Relaxed structures: In2GaAlN4

In In2GaAlN4, one Al atom in 4 was replaced by Mg, Zn or Cd. All runs used one cell of 32 atoms, in which the atoms and the lattice relaxed.

Mg substituting for Al in In2GaAlN4 (Pm), 1 in 4, spin-polarized, relaxed in PBE (VASP):
32
Lattice="-5.5527 0 5.8478 5.5541 0 5.8491 -5.5534 6.7649 -0.0006" pbc="T T T"
N -4.98 5.047 0.899
N -1.952 3.402 1.96
Ga -5.548 6.721 1.953
In -2.819 3.388 3.912
N 0.606 3.531 3.857
N -4.948 6.616 3.857
In -2.789 6.749 3.905
In -8.373 6.759 3.911
N -5.023 3.37 3.977
Al -5.552 5.064 4.845
Al 0.001 5.083 4.846
Al -5.571 1.691 4.887
N -2.024 1.691 4.865
Mg 0.02 1.691 4.86
N -7.446 5.083 4.867
N -1.893 5.064 4.868
N -4.979 5.1 6.747
N -5.014 1.691 6.793
In -2.815 1.691 6.814
In 2.784 1.691 6.84
In -8.342 5.079 6.803
In -2.788 5.068 6.803
N 0.626 1.691 6.932
N -1.95 0.004 7.794
Ga 0.007 0.022 7.821
Ga -5.547 3.426 7.801
N -1.95 3.379 7.794
Ga 0.007 3.36 7.821
N -1.952 6.745 7.808
N 0.531 0.012 9.826
In -2.788 3.399 9.754
N -1.922 1.691 10.721

Zn substituting for Al in In2GaAlN4 (Pm), 1 in 4, spin-polarized, relaxed in PBE (VASP):
32
Lattice="-5.5478 0 5.839 5.553 0 5.844 -5.5504 6.7543 -0.0025" pbc="T T T"
N -4.979 5.046 0.902
Ga -5.549 6.726 1.949
N -1.952 3.391 1.952
In -2.806 3.385 3.905
N 0.6 3.509 3.862
N -4.95 6.622 3.859
In -8.356 6.747 3.902
In -2.792 6.748 3.905
N -5.011 3.369 3.964
Al -5.553 5.06 4.847
Al -0.002 5.072 4.849
Al -5.561 1.689 4.875
N -1.995 1.689 4.857
Zn 0.013 1.689 4.858
N -7.443 5.07 4.86
N -1.893 5.061 4.862
N -4.977 5.086 6.744
N -4.998 1.689 6.778
In -2.799 1.689 6.806
In 2.775 1.689 6.821
In -8.337 5.071 6.794
In -2.786 5.06 6.796
N 0.618 1.689 6.906
N -1.95 0.002 7.788
Ga 0.004 0.014 7.804
Ga -5.546 3.405 7.79
N -1.95 3.375 7.788
Ga 0.004 3.364 7.804
N -1.95 6.74 7.794
In -2.789 3.384 9.747
N 0.542 0.008 9.808
N -1.907 1.689 10.707

Cd substituting for Al in In2GaAlN4 (Pm), 1 in 4, spin-polarized, relaxed in PBE (VASP):
32
Lattice="-5.5565 0 5.8827 5.5628 0 5.8886 -5.5597 6.8056 -0.003" pbc="T T T"
Ga -5.556 6.739 1.94
N -1.954 3.437 1.974
N -4.905 6.545 3.808
In -2.843 3.433 3.92
In -8.403 6.776 3.917
In -2.755 6.783 3.928
N -5.047 3.388 4.013
Al -5.575 1.701 4.921
N -2.164 1.701 4.892
Cd 0.054 1.701 4.886
N -7.454 5.125 4.899
Al -5.561 5.081 4.876
N -1.894 5.084 4.901
Al -0.001 5.128 4.879
N -5.035 1.701 6.841
In -8.344 5.115 6.838
N -4.981 5.145 6.775
In -2.784 5.093 6.841
N 0.578 5.063 6.778
In -2.832 1.701 6.883
In 2.83 1.701 6.902
N 0.677 1.701 7.106
N -1.951 0.006 7.836
N -1.951 3.397 7.836
Ga -5.553 3.47 7.826
Ga 0.007 0.012 7.891
Ga 0.007 3.391 7.891
N -1.951 6.771 7.86
N -4.902 3.664 9.694
In -2.752 3.426 9.814
N 0.516 0.015 9.901
N -1.927 1.701 10.795
